Relaxed structures: SnSiO4

Hydrostatic pressure was applied to SnSiO4. The atoms and the lattice relaxed at each pressure.

SnSiO4 (F-43m), at 0.5 GPa, relaxed in PBEsol (GPAW):
{"group": "F-43m", "cell": {"a": 8.129}, "sites": [["O", "16e", 0.1348, 0.1348, 0.6348], ["Si", "4d", 0.25, 0.25, 0.75], ["Sn", "4b", 0, 0, 0.5]]}

SnSiO4 (F-43m), at 1 GPa, relaxed in PBEsol (GPAW):
{"group": "F-43m", "cell": {"a": 8.117}, "sites": [["O", "16e", 0.1348, 0.1348, 0.6348], ["Si", "4d", 0.25, 0.25, 0.75], ["Sn", "4b", 0, 0, 0.5]]}

SnSiO4 (F-43m), at 1.5 GPa, relaxed in PBEsol (GPAW):
{"group": "F-43m", "cell": {"a": 8.105}, "sites": [["O", "16e", 0.1348, 0.1348, 0.6348], ["Si", "4d", 0.25, 0.25, 0.75], ["Sn", "4b", 0, 0, 0.5]]}

SnSiO4 (F-43m), at 2 GPa, relaxed in PBEsol (GPAW):
{"group": "F-43m", "cell": {"a": 8.094}, "sites": [["O", "16e", 0.1348, 0.1348, 0.6348], ["Si", "4d", 0.25, 0.25, 0.75], ["Sn", "4b", 0, 0, 0.5]]}
